Relaxed structures: Co3Ni5Cu2

The amount of Pt in Co3Ni5Cu2 was varied, by putting it in place of one Ni atom (site 2 of 5) in cells of 30 and 10 atoms. In each cell the atoms and the lattice relaxed.

Pt substituting for Ni (site 2 of 5) in Co3Ni5Cu2 (P3m1), 6.67% Pt, spin-polarized, relaxed in PBEsol:
{"group": "P31m", "cell": {"a": 4.292, "c": 20.264}, "sites": [["Co", "1a", 0, 0, 0.0504], ["Co", "1a", 0, 0, 0.6459], ["Co", "2b", "1/3", "2/3", 0.0501], ["Co", "2b", "1/3", "2/3", 0.6458], ["Co", "3c", 0, 0.3384, 0.3532], ["Cu", "1a", 0, 0, 0.8514], ["Cu", "2b", "1/3", "2/3", 0.8514], ["Cu", "3c", 0, 0.3334, 0.7483], ["Ni", "1a", 0, 0, 0.4498], ["Ni", "2b", "1/3", "2/3", 0.2516], ["Ni", "2b", "1/3", "2/3", 0.4502], ["Ni", "3c", 0, 0.3331, 0.5495], ["Ni", "3c", 0, 0.3331, 0.9532], ["Ni", "3c", 0, 0.3368, 0.147], ["Pt", "1a", 0, 0, 0.2508]]}

Pt substituting for Ni (site 2 of 5) in Co3Ni5Cu2 (P3m1), 20% Pt, spin-polarized, relaxed in PBEsol:
10
Lattice="2.5364 0 0 -1.2682 2.1966 0 0 0 20.2435" pbc="T T T"
Co 1.268 0.732 0.931
Ni 0 0 2.856
Pt 1.268 0.732 5.086
Co 0 0 7.273
Ni 1.268 0.732 9.198
Ni 0 0 11.181
Co 1.268 0.732 13.099
Cu 0 0 15.145
Cu 1.268 0.732 17.209
Ni 0 0 19.241

Pt substituting for Ni (site 2 of 5) in Co3Ni5Cu2 (P3m1), 20% Pt, spin-polarized, relaxed in HSE06 (doubtful):
10
Lattice="2.5672 0 0 -1.2836 2.2232 0 0 0 21.393" pbc="T T T"
Co 1.284 0.741 0.994
Ni 0 0 3.13
Pt 1.284 0.741 5.36
Co 0 0 7.643
Ni 1.284 0.741 9.735
Ni 0 0 11.749
Co 1.284 0.741 13.869
Cu 0 0 16.035
Cu 1.284 0.741 18.165
Ni 0 0 20.284
